Sn4Si3GeO16 (Pmm2)

Sn4Si3GeO16 was modelled from SnGeO4 (I41md; itself made from SnO2 by substitution) by replacing 75% of the Ge by Si in an ordered pattern.

We optimised the atoms and lattice with plane-wave PBE in VASP, keeping the symmetry. We then ran the hybrid HSE06@PBE (GPAW) on the result.

Computing times, on virtual CPUs of a shared server
Method | k-points | One run
PBE (VASP) | 3×3×3 | not given
HSE06@PBE (GPAW) | 2×2×2 | 4.2 min on 6 CPUs
One run is the wall time to compute the 24-atom cell from scratch, at fixed geometry with those k-points, plus any analysis of its bands, orbitals and charges, which differs between methods.

A machine-learned potential finds that this structure, once disturbed, distorts and gains at least 9 meV per atom.

data_Sn4Si3GeO16
_symmetry_space_group_name_H-M 'Pmm2'
_symmetry_Int_Tables_number 25
_cell_length_a 6.494
_cell_length_b 6.514
_cell_length_c 5.994
_cell_angle_alpha 90
_cell_angle_beta 90
_cell_angle_gamma 90
loop_
_atom_site_label
_atom_site_fract_x
_atom_site_fract_y
_atom_site_fract_z
O1 0 0.1858 0.2797
O2 0.5 0.3084 0.7688
O3 0.3153 0 0.0306
O4 0.1852 0.5 0.5308
O5 0 0.1897 0.7204
O6 0.5 0.3014 0.2344
O7 0.3082 0 0.4712
O8 0.1856 0.5 0.9699
Si1 0.5 0 0.2489
Si2 0 0.5 0.7442
Si3 0 0 0.4957
Ge1 0.5 0.5 0.9983
Sn1 0 0.5 0.252
Sn2 0.5 0 0.7486
Sn3 0 0 0.9997
Sn4 0.5 0.5 0.501

At 0 K, the machine-learned potential MACE-MPA-0+D3(BJ) finds it unstable, with imaginary vibration at the zone centre (down to 109i cm⁻¹).

Property | Method and value
Band gap (eV) | PBE gives 1.71, HSE06@PBE gives 3.52
Formation energy (eV/atom) | PBE gives −1.892
Volume per atom (Å³) | PBE gives 10.56
Harmonic-mean electron mass (m_e) | PBE gives 0.242

In PBE the gap is direct in this ordered cell; the valence edge is mainly O p; the conduction edge is mainly Sn s and O s.